Relaxed structures: RuNi2Al3

Biaxial strain was applied to RuNi2Al3 in the (11-20) plane. Positive strain is tensile. Indices refer to the conventional cell of the ordered crystal (P-3m1). On the cubic axes of the simpler crystal in which Ni and Ru aren't told apart, (11-20) is of the type {110}. The atoms and the rest of the lattice relaxed, so that the only stress is the imposed one.

RuNi2Al3 (P-3m1), relaxed in r2SCAN:
{"group": "P-3m1", "cell": {"a": 4.106, "c": 5.052}, "sites": [["Al", "1b", 0, 0, 0.5], ["Al", "2d", "1/3", "2/3", 0.1746], ["Ni", "2d", "1/3", "2/3", 0.6723], ["Ru", "1a", 0, 0, 0]]}

RuNi2Al3 (P-3m1), relaxed in HSEsol:
{"group": "P-3m1", "cell": {"a": 4.073, "c": 5.016}, "sites": [["Al", "1b", 0, 0, 0.5], ["Al", "2d", "1/3", "2/3", 0.1738], ["Ni", "2d", "1/3", "2/3", 0.6755], ["Ru", "1a", 0, 0, 0]]}

RuNi2Al3 (P-3m1), relaxed in HSE06:
{"group": "P-3m1", "cell": {"a": 4.101, "c": 5.049}, "sites": [["Al", "1b", 0, 0, 0.5], ["Al", "2d", "1/3", "2/3", 0.1731], ["Ni", "2d", "1/3", "2/3", 0.6753], ["Ru", "1a", 0, 0, 0]]}

RuNi2Al3 (P-3m1), -0.75% biaxial strain in the (11-20) plane, relaxed in r2SCAN:
{"group": "C2/m", "cell": {"a": 7.059, "b": 4.129, "c": 5.014, "beta": 90.0}, "sites": [["Al", "2c", 0, 0, 0.5], ["Al", "4i", 0.1663, 0.5, 0.8257], ["Ni", "4i", 0.1662, 0.5, 0.3281], ["Ru", "2a", 0, 0, 0]]}

RuNi2Al3 (P-3m1), -0.75% biaxial strain in the (11-20) plane, relaxed in PBEsol:
{"group": "C2/m", "cell": {"a": 7.052, "b": 4.126, "c": 5.01, "beta": 90.0}, "sites": [["Al", "2c", 0, 0, 0.5], ["Al", "4i", 0.1663, 0.5, 0.8249], ["Ni", "4i", 0.1663, 0.5, 0.3269], ["Ru", "2a", 0, 0, 0]]}

RuNi2Al3 (P-3m1), -0.75% biaxial strain in the (11-20) plane, relaxed in HSEsol:
{"group": "C2/m", "cell": {"a": 7.001, "b": 4.098, "c": 4.979, "beta": 90.0}, "sites": [["Al", "2c", 0, 0, 0.5], ["Al", "4i", 0.1664, 0.5, 0.8263], ["Ni", "4i", 0.1659, 0.5, 0.325], ["Ru", "2a", 0, 0, 0]]}

RuNi2Al3 (P-3m1), -0.75% biaxial strain in the (11-20) plane, relaxed in HSE06:
{"group": "C2/m", "cell": {"a": 7.05, "b": 4.126, "c": 5.011, "beta": 90.0}, "sites": [["Al", "2c", 0, 0, 0.5], ["Al", "4i", 0.1664, 0.5, 0.8269], ["Ni", "4i", 0.1659, 0.5, 0.3251], ["Ru", "2a", 0, 0, 0]]}

RuNi2Al3 (P-3m1), +0.75% biaxial strain in the (11-20) plane, relaxed in r2SCAN:
{"group": "C2/m", "cell": {"a": 7.165, "b": 4.083, "c": 5.089, "beta": 90.0}, "sites": [["Al", "2c", 0, 0, 0.5], ["Al", "4i", 0.167, 0.5, 0.8253], ["Ni", "4i", 0.1672, 0.5, 0.3274], ["Ru", "2a", 0, 0, 0]]}

RuNi2Al3 (P-3m1), +0.75% biaxial strain in the (11-20) plane, relaxed in PBEsol:
{"group": "C2/m", "cell": {"a": 7.158, "b": 4.078, "c": 5.086, "beta": 90.0}, "sites": [["Al", "2c", 0, 0, 0.5], ["Al", "4i", 0.167, 0.5, 0.8245], ["Ni", "4i", 0.1671, 0.5, 0.3261], ["Ru", "2a", 0, 0, 0]]}

RuNi2Al3 (P-3m1), +0.75% biaxial strain in the (11-20) plane, relaxed in HSEsol:
{"group": "C2/m", "cell": {"a": 7.107, "b": 4.047, "c": 5.054, "beta": 90.0}, "sites": [["Al", "2c", 0, 0, 0.5], ["Al", "4i", 0.167, 0.5, 0.8262], ["Ni", "4i", 0.1676, 0.5, 0.3243], ["Ru", "2a", 0, 0, 0]]}

RuNi2Al3 (P-3m1), +0.75% biaxial strain in the (11-20) plane, relaxed in HSE06:
{"group": "C2/m", "cell": {"a": 7.156, "b": 4.075, "c": 5.087, "beta": 90.0}, "sites": [["Al", "2c", 0, 0, 0.5], ["Al", "4i", 0.1669, 0.5, 0.8269], ["Ni", "4i", 0.1677, 0.5, 0.3244], ["Ru", "2a", 0, 0, 0]]}

RuNi2Al3 (P-3m1), +1.5% biaxial strain in the (11-20) plane, relaxed in r2SCAN:
{"group": "C2/m", "cell": {"a": 7.219, "b": 4.059, "c": 5.127, "beta": 90.0}, "sites": [["Al", "2c", 0, 0, 0.5], ["Al", "4i", 0.1674, 0.5, 0.8252], ["Ni", "4i", 0.1678, 0.5, 0.3272], ["Ru", "2a", 0, 0, 0]]}

RuNi2Al3 (P-3m1), +1.5% biaxial strain in the (11-20) plane, relaxed in PBEsol:
{"group": "C2/m", "cell": {"a": 7.212, "b": 4.054, "c": 5.123, "beta": 90.0}, "sites": [["Al", "2c", 0, 0, 0.5], ["Al", "4i", 0.1674, 0.5, 0.8245], ["Ni", "4i", 0.1676, 0.5, 0.3259], ["Ru", "2a", 0, 0, 0]]}

RuNi2Al3 (P-3m1), +1.5% biaxial strain in the (11-20) plane, relaxed in HSEsol:
{"group": "C2/m", "cell": {"a": 7.16, "b": 4.019, "c": 5.092, "beta": 90.0}, "sites": [["Al", "2c", 0, 0, 0.5], ["Al", "4i", 0.1672, 0.5, 0.8263], ["Ni", "4i", 0.169, 0.5, 0.3242], ["Ru", "2a", 0, 0, 0]]}

RuNi2Al3 (P-3m1), +1.5% biaxial strain in the (11-20) plane, relaxed in HSE06:
{"group": "C2/m", "cell": {"a": 7.209, "b": 4.046, "c": 5.125, "beta": 90.0}, "sites": [["Al", "2c", 0, 0, 0.5], ["Al", "4i", 0.1672, 0.5, 0.827], ["Ni", "4i", 0.1692, 0.5, 0.3243], ["Ru", "2a", 0, 0, 0]]}

RuNi2Al3 (P-3m1), +1.5% biaxial strain in the (11-20) plane, other dimensions held, relaxed in r2SCAN:
{"group": "C2/m", "cell": {"a": 7.219, "b": 4.106, "c": 5.127, "beta": 90.0}, "sites": [["Al", "2c", 0, 0, 0.5], ["Al", "4i", 0.1671, 0.5, 0.8257], ["Ni", "4i", 0.1673, 0.5, 0.3267], ["Ru", "2a", 0, 0, 0]]}

RuNi2Al3 (P-3m1), +1.5% biaxial strain in the (11-20) plane, other dimensions held, relaxed in PBEsol:
{"group": "C2/m", "cell": {"a": 7.212, "b": 4.102, "c": 5.123, "beta": 90.0}, "sites": [["Al", "2c", 0, 0, 0.5], ["Al", "4i", 0.1671, 0.5, 0.8249], ["Ni", "4i", 0.1672, 0.5, 0.3254], ["Ru", "2a", 0, 0, 0]]}

RuNi2Al3 (P-3m1), +1.5% biaxial strain in the (11-20) plane, other dimensions held, relaxed in HSEsol:
{"group": "C2/m", "cell": {"a": 7.16, "b": 4.073, "c": 5.092, "beta": 90.0}, "sites": [["Al", "2c", 0, 0, 0.5], ["Al", "4i", 0.167, 0.5, 0.8268], ["Ni", "4i", 0.1678, 0.5, 0.3233], ["Ru", "2a", 0, 0, 0]]}

RuNi2Al3 (P-3m1), +1.5% biaxial strain in the (11-20) plane, other dimensions held, relaxed in HSE06:
{"group": "C2/m", "cell": {"a": 7.209, "b": 4.101, "c": 5.125, "beta": 90.0}, "sites": [["Al", "2c", 0, 0, 0.5], ["Al", "4i", 0.1669, 0.5, 0.8276], ["Ni", "4i", 0.1679, 0.5, 0.3235], ["Ru", "2a", 0, 0, 0]]}
